Relaxed structures from a DFT study of Sn on Si's site in RuSi (P213)

They can include metastable forms and reference structures, such as a clean host or a free molecule. Learned potentials proposed many of the starting structures, and made any amorphous part.

A periodic cell (Ru36Si35Sn), relaxed in r2SCAN:
72
Lattice="0 -4.7051 -9.4102 -9.4102 0 4.7051 -4.7051 9.4102 0" pbc="T T T"
Ru -5.291 2.866 -7.613
Si -2.789 -2.76 -7.471
Si -5.156 5.069 -6.662
Si -5.107 -4.311 -6.644
Si -5.117 0.411 -6.643
Ru -7.605 -0.566 -6.474
Ru -2.914 -0.553 -6.488
Ru -7.609 4.144 -6.489
Ru -6.485 -2.937 -5.311
Ru -1.784 -2.914 -5.276
Ru -11.197 1.788 -5.266
Ru -6.492 1.791 -5.255
Si -9.041 -1.952 -5.153
Si -4.285 -1.946 -5.126
Si -8.995 2.768 -5.106
Si -4.306 2.77 -5.11
Si -11.352 -0.408 -4.309
Si -6.613 -0.388 -4.28
Si -1.937 -0.407 -4.29
Si -11.36 4.254 -4.334
Si -6.642 4.297 -4.29
Ru -8.947 -4.24 -4.248
Ru -4.148 5.277 -4.154
Ru -8.843 0.566 -4.141
Ru -4.126 0.584 -4.14
Ru -8.842 5.264 -4.142
Ru -10.023 -1.794 -2.927
Ru -5.175 -1.761 -2.917
Ru -9.979 2.912 -2.91
Ru -5.272 2.912 -2.909
Ru -5.274 7.607 -2.922
Sn -7.499 -2.787 -2.79
Si -12.177 1.923 -2.768
Si -7.475 1.951 -2.759
Si -2.769 1.961 -2.779
Si -7.471 6.654 -2.77
Si -5.118 5.117 -1.951
Si -9.834 0.411 -1.944
Si -5.105 0.433 -1.926
Si -9.803 5.112 -1.911
Ru -2.898 -0.544 -1.782
Ru -12.334 4.102 -1.787
Ru -7.612 4.149 -1.789
Ru -2.914 4.16 -1.8
Ru -7.61 -0.463 -1.745
Ru -11.191 1.787 -0.561
Ru -1.826 1.802 -0.584
Ru -6.49 6.486 -0.57
Ru -6.487 1.813 -0.543
Ru -11.153 6.484 -0.47
Si -8.998 -1.904 -0.394
Si -8.995 2.775 -0.405
Si -4.284 2.773 -0.409
Si -8.969 7.474 -0.395
Si -4.302 7.463 -0.422
Si -6.63 -0.398 0.44
Si -11.356 4.28 0.414
Si -6.628 4.292 0.411
Si -6.645 8.992 0.411
Ru -8.848 0.578 0.576
Ru -4.142 0.56 0.565
Ru -8.817 5.263 0.579
Ru -4.136 5.264 0.554
Ru -9.975 2.915 1.793
Ru -5.262 2.912 1.794
Ru -9.948 7.608 1.812
Si -7.471 1.952 1.925
Si -12.164 6.634 1.933
Si -7.478 6.639 1.956
Si -9.839 0.395 2.765
Si -9.814 5.113 2.776
Ru -12.315 8.825 2.884

A periodic cell (Ru36Si35Sn, charge -2), relaxed in r2SCAN:
72
Lattice="0 -4.7051 -9.4102 -9.4102 0 4.7051 -4.7051 9.4102 0" pbc="T T T"
Ru -5.285 2.862 -7.63
Si -2.783 -2.767 -7.479
Si -5.14 5.067 -6.668
Si -5.096 -4.325 -6.646
Si -5.11 0.408 -6.638
Ru -7.581 -0.582 -6.483
Ru -2.904 -0.558 -6.487
Ru -7.597 4.139 -6.5
Ru -6.463 -2.956 -5.314
Ru -1.779 -2.915 -5.288
Ru -11.192 1.784 -5.269
Si -9.038 -1.953 -5.163
Ru -6.486 1.787 -5.249
Si -4.264 -1.969 -5.133
Si -8.983 2.769 -5.105
Si -4.302 2.77 -5.115
Ru -8.937 -4.232 -4.258
Si -11.348 -0.408 -4.315
Si -6.613 -0.389 -4.271
Si -1.931 -0.409 -4.29
Si -11.356 4.244 -4.332
Si -6.622 4.291 -4.301
Ru -8.858 0.563 -4.163
Ru -4.178 5.273 -4.154
Ru -4.116 0.588 -4.148
Ru -8.825 5.23 -4.139
Ru -10.019 -1.797 -2.941
Ru -5.14 -1.766 -2.943
Ru -9.968 2.904 -2.906
Ru -5.271 2.896 -2.909
Ru -5.278 7.605 -2.921
Sn -7.476 -2.791 -2.782
Si -12.172 1.925 -2.766
Si -7.471 1.926 -2.758
Si -2.763 1.958 -2.781
Si -7.482 6.659 -2.777
Si -9.833 0.412 -1.96
Si -5.123 5.103 -1.954
Si -5.108 0.423 -1.939
Si -9.79 5.11 -1.906
Ru -7.626 -0.45 -1.767
Ru -2.893 -0.542 -1.774
Ru -12.324 4.099 -1.785
Ru -7.607 4.125 -1.785
Ru -2.919 4.164 -1.804
Ru -11.18 1.773 -0.565
Ru -1.832 1.798 -0.586
Ru -6.489 6.466 -0.581
Ru -6.475 1.801 -0.532
Si -8.989 -1.896 -0.385
Si -8.989 2.764 -0.392
Si -4.272 2.76 -0.413
Ru -11.138 6.477 -0.449
Si -8.962 7.46 -0.407
Si -4.306 7.457 -0.43
Si -6.636 -0.424 0.425
Si -11.367 4.283 0.423
Si -6.617 4.271 0.41
Si -6.642 8.991 0.414
Ru -4.142 0.545 0.564
Ru -8.844 0.569 0.6
Ru -8.803 5.253 0.58
Ru -4.128 5.261 0.562
Ru -9.976 2.931 1.796
Ru -5.232 2.902 1.792
Ru -9.931 7.601 1.814
Si -7.446 1.939 1.925
Si -12.145 6.608 1.921
Si -7.464 6.625 1.959
Si -9.825 0.389 2.78
Si -9.786 5.114 2.786
Ru -12.303 8.8 2.882

A periodic cell (Ru36Si35Sn, charge -1, atomic moments summing to 1 μB), relaxed in r2SCAN:
72
Lattice="0 -4.7051 -9.4102 -9.4102 0 4.7051 -4.7051 9.4102 0" pbc="T T T"
Ru -5.293 2.866 -7.622
Si -2.789 -2.761 -7.475
Si -5.152 5.071 -6.664
Si -5.105 -4.313 -6.644
Si -5.118 0.413 -6.639
Ru -7.599 -0.57 -6.476
Ru -2.914 -0.553 -6.487
Ru -7.607 4.146 -6.494
Ru -6.478 -2.942 -5.311
Ru -1.785 -2.911 -5.281
Ru -11.197 1.79 -5.267
Si -9.043 -1.95 -5.156
Ru -6.492 1.792 -5.249
Si -4.281 -1.951 -5.126
Si -8.992 2.771 -5.104
Si -4.307 2.772 -5.111
Ru -8.947 -4.235 -4.25
Si -11.354 -0.403 -4.31
Si -6.617 -0.385 -4.275
Si -1.937 -0.406 -4.29
Si -11.364 4.253 -4.333
Si -6.638 4.297 -4.294
Ru -4.167 5.279 -4.154
Ru -8.855 0.57 -4.148
Ru -4.124 0.589 -4.142
Ru -8.836 5.251 -4.138
Ru -10.023 -1.791 -2.934
Ru -5.161 -1.758 -2.929
Ru -9.977 2.913 -2.907
Ru -5.274 2.907 -2.91
Ru -5.279 7.609 -2.922
Sn -7.491 -2.785 -2.784
Si -12.178 1.926 -2.766
Si -7.475 1.942 -2.757
Si -2.769 1.963 -2.779
Si -7.477 6.657 -2.773
Si -5.122 5.115 -1.952
Si -9.835 0.414 -1.946
Si -5.109 0.43 -1.929
Si -9.799 5.115 -1.907
Ru -7.622 -0.455 -1.752
Ru -2.897 -0.541 -1.778
Ru -12.335 4.102 -1.787
Ru -7.612 4.141 -1.788
Ru -2.919 4.165 -1.8
Ru -11.189 1.783 -0.563
Ru -1.832 1.804 -0.584
Ru -6.491 6.479 -0.574
Ru -6.485 1.813 -0.538
Ru -11.147 6.48 -0.459
Si -8.995 -1.898 -0.389
Si -8.996 2.774 -0.399
Si -4.282 2.771 -0.41
Si -8.97 7.47 -0.401
Si -4.306 7.466 -0.424
Si -6.637 -0.405 0.435
Si -11.365 4.283 0.417
Si -6.626 4.286 0.411
Si -6.647 8.994 0.412
Ru -8.851 0.579 0.591
Ru -4.147 0.556 0.564
Ru -8.811 5.261 0.581
Ru -4.138 5.266 0.558
Ru -9.979 2.927 1.794
Ru -5.251 2.911 1.794
Ru -9.942 7.608 1.812
Si -7.464 1.951 1.927
Si -12.159 6.625 1.928
Si -7.475 6.636 1.96
Si -9.836 0.396 2.772
Si -9.805 5.117 2.781
Ru -12.312 8.817 2.881

A periodic cell (Ru80Si79Sn, charge -2), relaxed in r2SCAN:
160
Lattice="4.7051 9.4102 9.4102 9.4102 -4.7051 9.4102 4.7051 9.4102 -9.4102" pbc="T T T"
Ru 6.463 8.79 -6.499
Si 5.094 7.455 -5.117
Si 7.44 8.983 -4.29
Si 7.467 13.702 -4.28
Ru 5.265 5.26 -4.146
Ru 5.225 9.969 -4.146
Ru 4.131 7.602 -2.918
Ru 8.841 7.622 -2.937
Ru 8.867 12.33 -2.9
Si 6.638 6.643 -2.776
Si 6.651 11.335 -2.786
Si 4.286 5.114 -1.941
Si 8.987 5.115 -1.949
Si 8.996 9.821 -1.946
Si 8.997 14.529 -1.948
Ru 6.484 4.139 -1.789
Ru 6.485 8.847 -1.802
Ru 11.195 8.847 -1.795
Ru 2.92 1.757 -0.621
Ru 7.629 6.5 -0.581
Ru 12.282 6.493 -0.601
Ru 7.614 11.192 -0.571
Si 5.127 2.736 -0.441
Si 5.111 7.482 -0.422
Si 9.823 7.464 -0.427
Si 9.819 12.175 -0.428
Si 2.792 4.32 0.422
Si 7.469 4.3 0.407
Si 12.162 4.273 0.392
Si 7.468 8.99 0.399
Si 12.163 9.009 0.39
Si 7.46 13.69 0.403
Ru 0.452 0.455 0.454
Ru 9.971 14.668 0.546
Ru 5.279 5.305 0.561
Ru 9.961 5.253 0.557
Ru 5.265 9.967 0.556
Ru 9.967 9.977 0.557
Ru 4.261 2.947 1.749
Ru 8.84 2.906 1.775
Ru 4.13 7.628 1.784
Ru 8.844 7.614 1.777
Ru 13.495 7.62 1.757
Ru 8.838 12.324 1.78
Ru 8.807 16.98 1.785
Sn 1.92 1.915 1.912
Si 6.633 1.947 1.921
Si 11.318 6.642 1.926
Si 6.65 6.651 1.933
Si 6.638 11.343 1.928
Si 11.342 11.35 1.928
Si 11.343 16.027 1.929
Si 13.653 5.066 2.742
Si 13.676 9.831 2.74
Si 4.313 0.419 2.79
Si 4.292 5.133 2.76
Si 8.988 5.11 2.759
Si 8.989 9.819 2.755
Si 8.985 14.525 2.755
Ru 11.188 4.135 2.911
Ru 6.513 4.162 2.916
Ru 6.489 8.848 2.907
Ru 11.188 8.852 2.91
Ru 11.187 13.55 2.905
Ru 7.627 1.789 4.126
Ru 12.312 1.777 4.145
Ru 7.627 6.499 4.139
Ru 12.321 6.501 4.119
Ru 7.615 11.193 4.13
Ru 12.319 11.199 4.133
Ru 12.32 15.89 4.136
Ru 2.957 1.769 4.251
Si 5.138 2.769 4.289
Si 9.822 2.756 4.284
Si 5.118 7.47 4.283
Si 9.827 7.466 4.28
Si 14.526 7.499 4.307
Si 9.816 12.171 4.278
Si 14.521 12.175 4.289
Si 7.477 -0.414 5.111
Si 7.475 4.297 5.114
Si 12.184 4.297 5.112
Si 7.466 8.99 5.11
Si 12.175 8.998 5.11
Si 7.462 13.695 5.115
Si 12.165 13.694 5.112
Ru 5.297 0.566 5.279
Ru 9.963 0.554 5.271
Ru 5.266 5.267 5.261
Ru 9.979 5.263 5.261
Ru 5.26 9.969 5.257
Ru 9.972 9.971 5.26
Ru 14.67 9.988 5.295
Ru 14.669 14.673 5.262
Ru 8.84 -1.798 6.485
Ru 8.846 2.915 6.481
Ru 4.135 7.615 6.482
Ru 8.853 7.61 6.482
Ru 13.543 7.617 6.486
Ru 8.844 12.32 6.476
Ru 13.535 12.327 6.488
Si 6.629 -2.761 6.617
Si 6.649 1.947 6.636
Si 11.342 1.931 6.641
Si 6.654 6.624 6.627
Si 11.348 6.638 6.634
Si 6.64 11.344 6.616
Si 11.344 11.346 6.635
Si 16.051 11.348 6.637
Si 9.002 0.404 7.477
Si 9 5.117 7.462
Si 13.691 5.11 7.46
Si 9.004 9.8 7.453
Si 13.693 9.815 7.474
Ru 11.209 -0.576 7.622
Ru 11.193 4.138 7.615
Ru 6.5 4.15 7.613
Ru 6.497 8.812 7.577
Ru 11.198 8.837 7.607
Ru 15.897 8.83 7.618
Ru 15.888 13.54 7.611
Ru 7.615 1.798 8.831
Ru 12.32 1.795 8.845
Ru 7.624 6.49 8.84
Ru 12.321 6.487 8.839
Ru 12.316 11.191 8.84
Ru 17.018 11.181 8.833
Si 9.774 -1.959 8.946
Si 9.818 2.764 8.988
Si 5.099 7.458 8.976
Si 9.823 7.474 9
Si 14.52 7.46 8.986
Si 14.515 12.166 8.982
Si 7.47 4.287 9.812
Si 12.167 4.288 9.817
Si 7.448 8.949 9.777
Si 12.169 8.986 9.814
Ru 9.961 0.562 9.945
Ru 9.965 5.267 9.972
Ru 9.97 9.936 9.97
Ru 14.667 9.963 9.965
Ru 8.836 2.911 11.189
Ru 8.834 7.617 11.205
Ru 13.545 7.611 11.191
Si 11.338 1.931 11.349
Si 11.342 6.639 11.342
Si 16.029 11.334 11.35
Si 8.989 5.111 12.17
Si 13.694 5.117 12.168
Si 13.693 9.813 12.168
Ru 11.189 4.138 12.319
Ru 11.199 8.84 12.322
Ru 15.894 8.839 12.321
Ru 11.166 -0.454 12.357
Ru 12.318 6.49 13.544
Ru 12.327 1.804 13.561
Si 9.815 7.469 13.691
Si 14.518 7.466 13.691
Si 12.165 4.285 14.52
Si 13.686 5.102 16.868

A periodic cell (Ru80Si79Sn), relaxed in r2SCAN:
160
Lattice="4.7051 9.4102 9.4102 9.4102 -4.7051 9.4102 4.7051 9.4102 -9.4102" pbc="T T T"
Ru 6.465 8.791 -6.497
Si 5.097 7.455 -5.116
Si 7.457 8.98 -4.296
Si 7.476 13.714 -4.266
Ru 5.263 5.263 -4.145
Ru 5.26 9.976 -4.148
Ru 4.134 7.617 -2.919
Ru 8.842 7.62 -2.925
Ru 8.863 12.327 -2.897
Si 6.64 6.64 -2.773
Si 6.649 11.342 -2.766
Si 4.289 5.114 -1.942
Si 8.987 5.114 -1.947
Si 8.995 9.821 -1.942
Si 8.999 14.528 -1.941
Ru 6.487 4.139 -1.79
Ru 6.489 8.843 -1.798
Ru 11.194 8.845 -1.796
Ru 2.916 1.759 -0.617
Ru 7.62 6.495 -0.575
Ru 12.28 6.491 -0.6
Ru 7.616 11.191 -0.564
Si 5.118 2.752 -0.431
Si 5.114 7.477 -0.419
Si 9.82 7.464 -0.422
Si 9.82 12.173 -0.418
Si 2.794 4.314 0.411
Si 7.472 4.292 0.409
Si 12.158 4.271 0.396
Si 7.467 8.991 0.405
Si 12.163 9.001 0.395
Si 7.462 13.69 0.41
Ru 0.45 0.45 0.451
Ru 9.971 14.666 0.549
Ru 5.281 5.288 0.561
Ru 9.96 5.255 0.559
Ru 5.264 9.97 0.558
Ru 9.969 9.973 0.558
Ru 8.844 2.905 1.781
Ru 4.231 2.956 1.78
Ru 4.135 7.624 1.786
Ru 8.844 7.618 1.781
Ru 13.5 7.618 1.76
Ru 8.84 12.32 1.786
Ru 8.808 16.982 1.79
Sn 1.901 1.9 1.9
Si 6.645 1.941 1.935
Si 6.649 6.647 1.937
Si 11.321 6.638 1.931
Si 6.64 11.342 1.934
Si 11.345 11.345 1.934
Si 11.344 16.024 1.932
Si 13.653 5.065 2.741
Si 4.312 0.408 2.793
Si 4.306 5.143 2.772
Si 8.991 5.109 2.762
Si 8.991 9.819 2.759
Si 13.685 9.821 2.753
Si 8.988 14.521 2.759
Ru 11.191 4.133 2.912
Ru 6.516 4.155 2.918
Ru 6.492 8.843 2.909
Ru 11.189 8.845 2.913
Ru 11.191 13.545 2.91
Ru 7.626 1.785 4.136
Ru 12.313 1.776 4.146
Ru 7.626 6.494 4.139
Ru 12.328 6.493 4.127
Ru 7.617 11.191 4.135
Ru 12.322 11.194 4.136
Ru 12.322 15.891 4.138
Ru 2.956 1.78 4.227
Si 5.145 2.772 4.304
Si 9.824 2.756 4.29
Si 5.121 7.472 4.29
Si 9.825 7.465 4.285
Si 14.523 7.498 4.311
Si 9.818 12.169 4.284
Si 14.522 12.176 4.291
Si 7.474 -0.417 5.114
Si 7.479 4.293 5.12
Si 12.177 4.291 5.112
Si 7.468 8.989 5.114
Si 12.174 8.996 5.115
Si 7.465 13.692 5.115
Si 12.168 13.694 5.113
Ru 5.286 0.564 5.275
Ru 9.969 0.554 5.271
Ru 5.269 5.266 5.263
Ru 9.978 5.263 5.261
Ru 5.258 9.969 5.255
Ru 9.972 9.97 5.262
Ru 14.673 9.984 5.284
Ru 14.67 14.673 5.261
Ru 8.842 -1.798 6.487
Ru 8.85 2.911 6.491
Ru 4.135 7.614 6.487
Ru 8.854 7.609 6.486
Ru 13.542 7.615 6.494
Ru 8.845 12.323 6.482
Ru 13.537 12.324 6.49
Si 6.63 -2.763 6.621
Si 6.651 1.938 6.643
Si 11.344 1.934 6.642
Si 6.654 6.622 6.632
Si 11.346 6.637 6.641
Si 6.64 11.342 6.616
Si 11.342 11.346 6.64
Si 16.05 11.347 6.644
Si 8.997 0.404 7.474
Si 8.999 5.114 7.465
Si 13.698 5.117 7.464
Si 9.002 9.802 7.456
Si 13.694 9.816 7.474
Ru 11.2 -0.578 7.625
Ru 6.5 4.138 7.617
Ru 11.197 4.138 7.619
Ru 6.498 8.809 7.575
Ru 11.197 8.839 7.619
Ru 15.898 8.834 7.621
Ru 15.887 13.541 7.613
Ru 7.621 1.788 8.842
Ru 12.325 1.79 8.84
Ru 7.621 6.485 8.841
Ru 12.322 6.488 8.843
Ru 12.316 11.192 8.843
Ru 17.019 11.181 8.839
Si 9.773 -1.965 8.948
Si 9.824 2.761 8.995
Si 5.101 7.455 8.979
Si 9.82 7.469 8.998
Si 14.522 7.464 8.994
Si 14.518 12.164 8.988
Si 7.47 4.284 9.818
Si 12.17 4.29 9.821
Si 7.447 8.947 9.774
Si 12.168 8.991 9.823
Ru 9.977 0.561 9.966
Ru 9.968 5.268 9.971
Ru 9.969 9.965 9.976
Ru 14.668 9.963 9.967
Ru 8.842 2.911 11.194
Ru 8.834 7.621 11.2
Ru 13.545 7.612 11.196
Si 11.344 6.637 11.346
Si 11.346 1.94 11.352
Si 16.03 11.332 11.353
Si 8.99 5.112 12.171
Si 13.698 5.116 12.171
Si 13.696 9.813 12.173
Ru 11.191 4.14 12.32
Ru 11.201 8.837 12.324
Ru 15.896 8.838 12.324
Ru 11.192 -0.481 12.365
Ru 12.32 6.487 13.547
Ru 12.328 1.805 13.563
Si 9.818 7.467 13.697
Si 14.521 7.465 13.694
Si 12.166 4.285 14.524
Si 13.686 5.1 16.866

A periodic cell (Ru36Si35Sn), relaxed in HSE06:
72
Lattice="0 -4.7051 -9.4102 -9.4102 0 4.7051 -4.7051 9.4102 0" pbc="T T T"
Ru -5.302 2.887 -7.627
Si -2.783 -2.752 -7.469
Si -5.16 5.069 -6.662
Si -5.101 -4.311 -6.644
Si -5.114 0.412 -6.646
Ru -7.618 -0.58 -6.468
Ru -2.928 -0.563 -6.477
Ru -7.622 4.134 -6.474
Ru -6.479 -2.958 -5.314
Ru -1.778 -2.921 -5.29
Ru -11.182 1.773 -5.276
Ru -6.485 1.781 -5.269
Si -9.041 -1.959 -5.154
Si -4.292 -1.948 -5.122
Si -8.996 2.764 -5.101
Si -4.309 2.763 -5.105
Si -11.356 -0.405 -4.313
Si -6.618 -0.386 -4.291
Si -1.94 -0.402 -4.296
Si -11.368 4.248 -4.339
Si -6.644 4.305 -4.292
Ru -8.951 -4.245 -4.244
Ru -8.831 0.577 -4.125
Ru -4.116 0.592 -4.124
Ru -8.83 5.278 -4.127
Ru -4.132 5.283 -4.139
Ru -10.021 -1.78 -2.947
Ru -5.192 -1.744 -2.926
Ru -9.989 2.926 -2.92
Ru -5.281 2.93 -2.92
Ru -5.282 7.624 -2.93
Sn -7.508 -2.798 -2.799
Si -12.173 1.926 -2.762
Si -7.468 1.952 -2.752
Si -2.763 1.964 -2.776
Si -7.467 6.661 -2.766
Si -5.115 5.117 -1.951
Si -9.829 0.409 -1.943
Si -5.098 0.434 -1.924
Si -9.797 5.108 -1.915
Ru -2.907 -0.558 -1.773
Ru -12.357 4.095 -1.782
Ru -7.626 4.134 -1.778
Ru -2.926 4.144 -1.788
Ru -7.622 -0.488 -1.734
Ru -11.179 1.78 -0.572
Ru -6.476 1.803 -0.554
Ru -1.81 1.793 -0.597
Ru -6.48 6.478 -0.581
Ru -11.14 6.476 -0.488
Si -9.005 -1.911 -0.387
Si -8.995 2.77 -0.4
Si -4.287 2.769 -0.404
Si -8.969 7.473 -0.391
Si -4.304 7.455 -0.421
Si -6.633 -0.394 0.438
Si -11.359 4.282 0.407
Si -6.633 4.296 0.405
Si -6.653 8.996 0.404
Ru -8.835 0.589 0.589
Ru -4.13 0.571 0.582
Ru -8.809 5.275 0.59
Ru -4.127 5.274 0.568
Ru -9.981 2.932 1.783
Ru -5.27 2.93 1.784
Ru -9.958 7.623 1.801
Si -7.462 1.954 1.93
Si -12.156 6.634 1.937
Si -7.474 6.645 1.958
Si -9.832 0.394 2.759
Si -9.806 5.112 2.773
Ru -12.326 8.807 2.896

A periodic cell (Ru36Si35Sn, charge -2), relaxed in HSE06:
72
Lattice="0 -4.7051 -9.4102 -9.4102 0 4.7051 -4.7051 9.4102 0" pbc="T T T"
Ru -5.29 2.881 -7.634
Si -2.772 -2.759 -7.479
Si -5.142 5.07 -6.661
Si -5.09 -4.326 -6.649
Si -5.105 0.401 -6.639
Ru -7.59 -0.591 -6.466
Ru -2.914 -0.563 -6.483
Ru -7.605 4.124 -6.495
Ru -6.459 -2.971 -5.323
Ru -1.775 -2.917 -5.298
Ru -11.187 1.769 -5.29
Ru -6.473 1.774 -5.272
Si -9.028 -1.958 -5.153
Si -4.257 -1.984 -5.14
Si -8.991 2.768 -5.109
Si -4.307 2.769 -5.106
Si -11.349 -0.404 -4.321
Si -6.606 -0.381 -4.26
Si -1.93 -0.4 -4.298
Si -11.355 4.247 -4.337
Si -6.627 4.295 -4.304
Ru -8.92 -4.225 -4.23
Ru -8.837 0.579 -4.178
Ru -4.1 0.611 -4.136
Ru -8.812 5.213 -4.135
Ru -4.183 5.269 -4.135
Ru -10.022 -1.777 -2.954
Ru -5.115 -1.756 -2.988
Ru -9.984 2.911 -2.921
Ru -5.291 2.907 -2.92
Ru -5.288 7.618 -2.933
Sn -7.458 -2.761 -2.763
Si -12.169 1.93 -2.764
Si -2.758 1.956 -2.771
Si -7.484 6.66 -2.784
Si -7.48 1.92 -2.743
Si -9.84 0.429 -1.972
Si -5.127 5.099 -1.955
Si -5.116 0.407 -1.949
Si -9.781 5.117 -1.911
Ru -2.901 -0.56 -1.765
Ru -7.686 -0.424 -1.752
Ru -12.344 4.09 -1.776
Ru -7.622 4.11 -1.774
Ru -2.934 4.14 -1.79
Ru -11.167 1.779 -0.572
Ru -1.807 1.789 -0.593
Ru -6.473 6.464 -0.592
Ru -6.463 1.789 -0.541
Si -8.983 -1.906 -0.38
Si -8.988 2.765 -0.381
Si -4.28 2.751 -0.409
Ru -11.137 6.415 -0.426
Si -8.981 7.442 -0.419
Si -4.303 7.454 -0.427
Si -6.655 -0.431 0.413
Si -11.378 4.27 0.43
Si -6.615 4.278 0.402
Si -6.64 8.991 0.405
Ru -8.838 0.587 0.626
Ru -4.121 0.561 0.576
Ru -8.772 5.259 0.595
Ru -4.12 5.271 0.571
Ru -9.982 2.942 1.794
Ru -5.249 2.917 1.785
Ru -9.947 7.622 1.794
Si -7.445 1.942 1.934
Si -12.143 6.609 1.913
Si -7.46 6.636 1.956
Si -9.824 0.384 2.78
Si -9.777 5.117 2.778
Ru -12.321 8.792 2.899

A periodic cell (Ru36Si35Sn, charge -1, net moment 1 μB), relaxed in HSE06:
72
Lattice="0 -4.7051 -9.4102 -9.4102 0 4.7051 -4.7051 9.4102 0" pbc="T T T"
Ru -5.301 2.886 -7.628
Si -2.781 -2.753 -7.473
Si -5.154 5.072 -6.66
Si -5.1 -4.316 -6.646
Si -5.112 0.409 -6.641
Ru -7.608 -0.582 -6.464
Ru -2.923 -0.561 -6.481
Ru -7.618 4.132 -6.484
Ru -6.474 -2.958 -5.319
Ru -1.778 -2.916 -5.292
Ru -11.189 1.776 -5.282
Ru -6.482 1.782 -5.27
Si -9.039 -1.954 -5.151
Si -4.279 -1.961 -5.129
Si -8.996 2.769 -5.105
Si -4.311 2.77 -5.105
Si -11.355 -0.401 -4.316
Si -6.615 -0.379 -4.275
Si -1.938 -0.398 -4.297
Si -11.365 4.252 -4.338
Si -6.639 4.303 -4.298
Ru -8.937 -4.23 -4.234
Ru -8.835 0.584 -4.15
Ru -4.11 0.607 -4.131
Ru -8.821 5.248 -4.13
Ru -4.16 5.281 -4.133
Ru -5.159 -1.746 -2.96
Ru -10.027 -1.775 -2.947
Ru -9.99 2.924 -2.921
Ru -5.289 2.923 -2.921
Ru -5.289 7.624 -2.93
Sn -7.484 -2.774 -2.779
Si -12.173 1.931 -2.763
Si -2.765 1.964 -2.773
Si -7.478 6.662 -2.772
Si -7.475 1.941 -2.749
Si -9.836 0.423 -1.954
Si -5.124 5.112 -1.951
Si -5.112 0.421 -1.937
Si -9.789 5.117 -1.911
Ru -2.907 -0.556 -1.769
Ru -12.353 4.094 -1.779
Ru -7.624 4.126 -1.776
Ru -2.933 4.145 -1.787
Ru -7.662 -0.454 -1.739
Ru -11.179 1.785 -0.571
Ru -1.813 1.795 -0.594
Ru -6.48 6.474 -0.584
Ru -6.473 1.799 -0.548
Ru -11.143 6.443 -0.46
Si -8.996 -1.904 -0.381
Si -8.996 2.773 -0.391
Si -4.288 2.764 -0.406
Si -8.981 7.459 -0.406
Si -4.308 7.46 -0.422
Si -6.649 -0.409 0.426
Si -11.371 4.28 0.419
Si -6.627 4.289 0.405
Si -6.649 8.997 0.406
Ru -8.842 0.595 0.609
Ru -4.13 0.568 0.578
Ru -8.791 5.269 0.595
Ru -4.127 5.276 0.571
Ru -9.987 2.939 1.789
Ru -5.264 2.925 1.786
Ru -9.957 7.624 1.797
Si -7.459 1.952 1.932
Si -12.154 6.626 1.927
Si -7.472 6.643 1.958
Si -9.832 0.393 2.772
Si -9.797 5.118 2.775
Ru -12.327 8.803 2.897

A periodic cell (Ru36Si35Sn), relaxed in DD-RSH-CAM:
72
Lattice="0 -4.7051 -9.4102 -9.4102 0 4.7051 -4.7051 9.4102 0" pbc="T T T"
Ru -5.299 2.877 -7.621
Si -2.786 -2.754 -7.47
Si -5.159 5.068 -6.663
Si -5.102 -4.311 -6.645
Si -5.115 0.412 -6.645
Ru -7.611 -0.574 -6.471
Ru -2.922 -0.557 -6.481
Ru -7.615 4.139 -6.48
Ru -6.48 -2.953 -5.314
Ru -1.781 -2.918 -5.284
Ru -11.189 1.778 -5.271
Ru -6.489 1.784 -5.263
Si -9.042 -1.955 -5.154
Si -4.29 -1.946 -5.124
Si -8.995 2.766 -5.102
Si -4.309 2.766 -5.106
Ru -8.956 -4.249 -4.253
Si -11.355 -0.406 -4.312
Si -6.616 -0.387 -4.287
Si -1.939 -0.404 -4.294
Si -11.367 4.248 -4.338
Si -6.643 4.302 -4.291
Ru -8.836 0.573 -4.133
Ru -4.119 0.589 -4.132
Ru -8.834 5.273 -4.134
Ru -4.139 5.281 -4.146
Ru -10.024 -1.785 -2.94
Ru -5.181 -1.75 -2.922
Ru -9.985 2.92 -2.915
Ru -5.277 2.921 -2.915
Ru -5.279 7.616 -2.926
Sn -7.507 -2.796 -2.796
Si -12.175 1.924 -2.764
Si -7.471 1.953 -2.754
Si -2.765 1.964 -2.777
Si -7.468 6.659 -2.766
Si -5.116 5.117 -1.951
Si -9.831 0.411 -1.944
Si -5.1 0.434 -1.925
Si -9.798 5.11 -1.913
Ru -2.901 -0.551 -1.777
Ru -12.348 4.095 -1.784
Ru -7.619 4.141 -1.783
Ru -2.919 4.152 -1.793
Ru -7.616 -0.471 -1.737
Ru -11.184 1.783 -0.566
Ru -1.817 1.797 -0.592
Ru -6.485 6.481 -0.575
Ru -6.48 1.808 -0.548
Ru -11.143 6.478 -0.473
Si -9.003 -1.907 -0.389
Si -8.995 2.773 -0.401
Si -4.287 2.771 -0.407
Si -8.969 7.474 -0.392
Si -4.304 7.457 -0.422
Si -6.632 -0.395 0.439
Si -11.358 4.28 0.41
Si -6.631 4.294 0.407
Si -6.652 8.994 0.407
Ru -8.84 0.586 0.583
Ru -4.134 0.567 0.575
Ru -8.81 5.27 0.585
Ru -4.13 5.27 0.561
Ru -9.979 2.925 1.788
Ru -5.267 2.923 1.788
Ru -9.953 7.617 1.807
Si -7.466 1.953 1.928
Si -12.16 6.634 1.937
Si -7.476 6.643 1.958
Si -9.835 0.395 2.759
Si -9.808 5.113 2.774
Ru -12.32 8.814 2.89
